Monoclinic SnPbGeSi3N8 from first principles

This crystal was derived from Sn2GeSi3N8 (Pm; itself made from Si3N4 by substitution) by replacing 50% of the Sn by Pb in an ordered pattern.

How was it computed?
VASP relaxed the cell in PBE, with PBE PAW potentials (N, Si, Ge_d, Sn_d, Pb_d), a 520 eV cutoff, Gaussian smearing of 0.02 eV. That geometry also served for the hybrid HSE06@PBE (GPAW). A copy was also relaxed with the machine-learned potential PET-OMat-S.

Computing times, on virtual CPUs of a shared server
Method | k-points | One run
PBE (VASP) | 4×9×4 | not given
GLLB-SC (GPAW) | 4×9×4 | 9.5 min on 2 CPUs
HSE06@PBE (GPAW) | 2×5×2 | 4.3 min on 4 CPUs
PET-OMat-S | n/a | under 1 s on 1 CPU
One run is the wall time to compute the 14-atom cell from scratch, at fixed geometry with those k-points, plus any analysis of its bands, orbitals and charges, which differs between methods.

Spin-orbit coupling is left out of the properties listed below, though the crystal holds Pb.

Where are the atoms?
The crystal is monoclinic (Pm). Its primitive cell in extended XYZ format, in Å:
14
Lattice="3.8427 0 -7.1509 0 -3.1289 0 -7.9818 0 -0.1729" pbc="T T T"
N -3.84 0 -2.409
N -0.057 -1.564 -5.007
N 1.165 0 -2.77
N -2.226 -1.564 -7.034
N -1.401 -1.564 -2.102
N -2.375 0 -4.813
N 2.747 -1.564 -5.174
N 1.28 0 -7.081
Si -1.748 -1.564 -5.377
Si -2.241 0 -1.7
Si 1.302 -1.564 -6.113
Ge 0.195 -1.564 -3.14
Pb -5.526 0 -1.14
Sn -4.425 0 -4.384

What is known of its stability?
At 0 K, PET-OMat-S finds it unstable against strain. Its PBE energy of mixing from Sn2GeSi3N8 and Pb2GeSi3N8 in the Pm structure is +6 meV/atom.

What does the calculation predict?
Property | PBE | HSE06@PBE | PET-OMat-S
Band gap (eV) | 1.07 | 2.26 | n/a
Formation energy (eV/atom) | −0.180 | n/a | −0.250
Volume per atom (Å³) | 12.90 | n/a | 12.88
Harmonic-mean electron mass (m_e) | 0.348 | n/a | n/a

In PBE the gap is nearly direct; the valence edge is mainly N p; the conduction edge is mainly N p and N s.